Relaxed structures: Au2CuIn2

In Au2CuIn2, every Au atom was replaced by Co, Pd, Ag or Sn. Each began in the structure of Au2CuIn2, and the atoms and the lattice relaxed within its symmetry.

Au2CuIn2 (C2/m), unstable to distortion according to a learned potential, relaxed in r2SCAN (GPAW) (doubtful: it relaxed to a cell whose proportions differ from the given one's by over 8%):
{"group": "C2/m", "cell": {"a": 4.476, "b": 4.27, "c": 9.818, "beta": 94.39}, "sites": [["Au", "4i", 0.2248, 0, 0.8988], ["Cu", "2c", 0, 0, 0.5], ["In", "4i", 0.1037, 0.5, 0.6879]]}

Sn2CuIn2 (C2/m), relaxed in r2SCAN (GPAW):
{"group": "C2/m", "cell": {"a": 4.378, "b": 4.389, "c": 12.285, "beta": 90.11}, "sites": [["Cu", "2c", 0, 0, 0.5], ["In", "4i", 0.0063, 0.5, 0.6398], ["Sn", "4i", 0.0509, 0.5, 0.1214]]}

Pd2CuIn2 (C2/m), held on the lattice of Au2CuIn2, relaxed in PBEsol (VASP):
{"group": "C2/m", "cell": {"a": 4.426, "b": 4.344, "c": 9.462, "beta": 97.97}, "sites": [["Cu", "2c", 0, 0, 0.5], ["In", "4i", 0.147, 0.5, 0.7149], ["Pd", "4i", 0.2148, 0, 0.9017]]}
